Magnetic moments of LiVSi2O6 (C2/c)

The starting structure is Materials Project mp-19043.

VASP relaxed the atoms and the lattice in PBE+U, with PBE PAW potentials (Li_sv, O, Si, V_pv), a 520 eV cutoff, Gaussian smearing of 0.05 eV, U = 3.25 eV on V d and 4×4×5 k-points along the computed cell's own vectors. r2SCAN was run once at that geometry, with no U, from the same starting spins. The spins are collinear and spin–orbit coupling is left out, so no moment has an orbital part. An atom's moment is the part within a sphere round it, so the atoms' moments needn't add up to the cell's. In a test, such moments on V to Ni lay typically 0.2 to 0.4 μB from measured ordered moments. In a test, a search of spin orders like the one below ended with antiparallel spins for three in four known antiferromagnets, and with parallel ones for seven in eight ferromagnets.

Computing times, on virtual CPUs of a shared Intel Xeon server
Method | k-points | Work | Runs | Total CPU time
PBE+U (VASP) | 4×4×5 | 1 cell of 20 atoms, relaxed | 6 | 94 min
r2SCAN (VASP) | 4×4×5 | 1 cell of 20 atoms, fixed geometry | 1 | 34 min
A total includes any relaxation, mostly from another method's geometry, and further runs for band edges, spin states, other properties or references, whose cells and meshes can differ.

The PBE+U formation energy is against the pure elements, each relaxed by the same method but with no U on V. It includes the fitted corrections of Wang et al. (2021) that the Materials Project uses: −0.687 eV for each O and −1.700 eV for each V. In a test on known compounds, such values lay typically 0.05 eV per atom from measured enthalpies, and over 0.18 in one case of ten. It doesn't show whether the crystal is stable against other compounds.

Property | Method and value
Net spin moment of the 20-atom cell | PBE+U gives 0.00 μB, r2SCAN gives 0.00 μB
Formation energy | PBE+U gives −2.981 eV/atom
Volume | PBE+U gives 10.83 Å³ per atom

In PBE+U the state given has antiparallel spins that cancel, and a gap at the computed k-points. Its spins started with sizes of 3 μB on V. The crystal was first relaxed from a start with parallel spins, and one other pattern of signs was then tried at that geometry. That lay 9 meV per atom of V below the first state, so it was relaxed in its turn and is the one given. The first had parallel spins, with a net moment of 4.00 μB for this cell. So small a difference leaves the true order open. The relaxation kept the symmetry of the atoms and their starting spins. Any distortions of under 0.02 Å were then averaged out.

The crystal is monoclinic (C2/c). Its 20-atom cell in fractional coordinates:
a, b, c = 6.559, 6.559, 5.386 Å; α, β, γ = 104.67°, 104.67°, 83.63°
Li 0.7446 0.2554 0.25
Li 0.2554 0.7446 0.75
O 0.9687 0.7957 0.8414
O 0.3548 0.3548 0.5583
O 0.6452 0.6452 0.9417
O 0.6452 0.6452 0.4417
O 0.3548 0.3548 0.0583
O 0.6293 0.1156 0.8365
O 0.0313 0.2043 0.1586
O 0.7957 0.9687 0.3414
O 0.8844 0.3707 0.6635
O 0.3707 0.8844 0.1635
O 0.1156 0.6293 0.3365
O 0.2043 0.0313 0.6586
Si 0.6124 0.7922 0.2273
Si 0.3876 0.2078 0.7727
Si 0.7922 0.6124 0.7273
Si 0.2078 0.3876 0.2727
V 0.0951 0.9049 0.25
V 0.9049 0.0951 0.75

Spin moments in μB, in the same order of atoms:
PBE+U: 0.00 0.00 0.01 0.00 0.00 0.00 0.00 0.01 −0.01 −0.01 0.01 −0.01 −0.01 0.01 0.00 0.00 0.00 0.00 1.89 −1.89
r2SCAN: 0.00 0.00 0.02 0.00 0.00 0.00 0.00 0.01 −0.02 −0.02 0.01 −0.01 −0.01 0.02 0.00 0.00 0.00 0.00 1.84 −1.84